Zn4S2SeTe (C2/m)

Zn4S2SeTe was built from Pb4S2SeTe (C2/m; itself made from Pb2SSe by substitution) by replacing Pb by Zn.

How was it computed?
Our DFT code relaxed the cell in r2SCAN, with our DFT code's soft PAW datasets, plane waves to 500 eV, Gaussian smearing of 0.1 eV. A copy was also relaxed with PBEsol (our DFT code) and the machine-learned potential PET-OMat-S.

Computing times, on virtual CPUs of a shared Intel Xeon server
Method | k-points | One run
r2SCAN (our DFT code) | 10×10×6 | 5.8 min on 6 CPUs
r2SCAN (VASP) | 10×10×6 | not given
PBEsol (our DFT code) | 10×10×6 | 5.1 min on 4 CPUs
TM (VASP) | 10×10×6 | not given
HSE06 (our DFT code) | 10×10×6 | 9.3 min on 12 CPUs
PET-OMat-S | n/a | under 1 s on 1 CPU
One run is the wall time to compute the 8-atom cell from scratch, at fixed geometry with those k-points, plus any analysis of its bands, orbitals and charges, which differs between methods.

A machine-learned potential finds that this structure, once disturbed, distorts and gains at least 155 meV per atom. The formation energy's elemental references include the S8 molecule. The density of states is a broadened average over interpolated bands, and can be 20% or more from the value at the Fermi level itself.

What does the calculation predict?
Method | Formation energy (eV/atom) | Volume per atom (Å³) | Bulk modulus (GPa) | Density of states at E_F (states/eV per atom)
r2SCAN | −0.496 | 18.95 | n/a | 0.11
PBEsol | −0.394 | 18.19 | n/a | 0.18
PET-OMat-S | −0.366 | 19.36 | 58 | n/a

It has no band gap in r2SCAN, and the states at the Fermi level are mainly Te p and Zn s. It has none in HSE06 either.

What is known of its stability?
At 0 K, PET-OMat-S finds it unstable, with imaginary vibration at the zone centre (down to 71i cm⁻¹).

Where are the atoms?
The crystal is monoclinic (C2/m). Its primitive cell in POSCAR format:
Zn4S2SeTe
1.0
6.251 -1.838 0.0397
6.251 1.838 0.0397
-1.0961 0 6.5915
S Se Te Zn
2 1 1 4
Direct
0.2553 0.2553 0.7675
0.7447 0.7447 0.2325
0 0 0
0.5 0.5 0.5
0.8642 0.8642 0.6634
0.6307 0.6307 0.8918
0.3693 0.3693 0.1082
0.1358 0.1358 0.3366